In4N3Br3 (Cm)

In4N3Br3 was modelled from In4N3Cl3 (Cm; itself made from Ga2O3 by substitution) by replacing Cl by Br.

Method
The geometry is from PBEsol (VASP, 520 eV cutoff) under symmetry constraints. Single-point runs followed with the hybrid PBE0@PBE (GPAW) and SCAN (VASP). Values from the machine-learned potential MACE-MPA-0 follow a separate relaxation.

Computing times, on virtual CPUs of a shared server
Method | k-points | One run
PBEsol (VASP) | 6×3×6 | not given
SCAN (VASP) | 6×3×6 | not given
PBE0@PBE (GPAW) | 4×2×4 | 10 min on 8 CPUs
MACE-MPA-0 | n/a | under 1 s on 1 CPU
One run is the wall time to compute the 10-atom cell from scratch, at fixed geometry with those k-points, plus any analysis of its bands, orbitals and charges, which differs between methods.

A machine-learned potential finds that this structure, once disturbed, distorts and gains at least 32 meV per atom. The PBE0@PBE k-mesh misses a band edge, which was reached by a step of 0.11 eV along the PBEsol bands. The formation energy's elemental references include the Br2 molecule.

Properties
Property | Method and value
Band gap (eV) | PBEsol gives 0.08, PBE0@PBE gives 0.72, SCAN gives 0.20
Formation energy (eV/atom) | PBEsol gives −0.096, MACE-MPA-0 gives −0.092
Volume per atom (Å³) | PBEsol gives 22.20, MACE-MPA-0 gives 25.03
Bulk modulus (GPa) | MACE-MPA-0 gives 33

Stability
At 0 K, MACE-MPA-0 finds a vibration that is very soft or unstable.

Structure
The crystal is monoclinic (Cm). Its primitive cell in POSCAR format:
In4N3Br3
1.0
3.795 0 0
0 -2.0566 -7.9968
-1.8975 7.3323 0.0657
N Br In
3 3 4
Direct
0.5114 0.2438 0.0228
0.4675 0.7044 0.935
0.8798 0.9229 0.7597
0.1715 0.5882 0.343
0.8342 0.4031 0.6684
0.1758 0.0566 0.3516
0.654 0.3033 0.3079
0.347 0.8143 0.694
0.009 0.7839 0.0179
0.9499 0.1794 0.8998